Trigonal Mg4GaSb from first principles

Mg4GaSb was built from Ca4GaSb (R-3m; itself made from Mg2Pb by substitution) by replacing Ca by Mg.

GPAW relaxed the cell in PBEsol, with GPAW's PBE PAW data sets, plane waves to 550 eV, Gaussian smearing of 0.1 eV. A copy was also relaxed with the machine-learned potential PET-MAD-S 1.6.

Computing times, on virtual CPUs of a shared server
Method | k-points | One run
PBEsol (GPAW) | 10×10×10 | 4.5 min on 8 CPUs
LAK (VASP) | 10×10×10 | not given
PET-MAD-S 1.6 | n/a | under 1 s on 1 CPU
One run is the wall time to compute the 6-atom cell from scratch, at fixed geometry with those k-points, plus any analysis of its bands, orbitals and charges, which differs between methods.

The density of states is a broadened average over interpolated bands, and can be 20% or more from the value at the Fermi level itself.

The crystal is trigonal (R-3m). Its primitive cell in POSCAR format:
Mg4GaSb
1.0
-4.6274 0 0
2.3137 -4.0075 0
2.3137 1.3358 7.7555
Mg Ga Sb
4 1 1
Direct
0.2683 0.1341 0.4024
0.7721 0.386 0.1581
0.2279 0.614 0.8419
0.7317 0.8659 0.5976
0 0.5 0.5
0 0 0

At 0 K, PET-MAD-S 1.6 finds no imaginary vibration in a supercell of 48 atoms.

Method | Formation energy (eV/atom) | Volume per atom (Å³) | Bulk modulus (GPa) | Density of states at E_F (states/eV per atom)
PBEsol | −0.216 | 23.97 | n/a | 0.19
PET-MAD-S 1.6 | −0.308 | 24.01 | 46 | n/a

It has no band gap in PBEsol.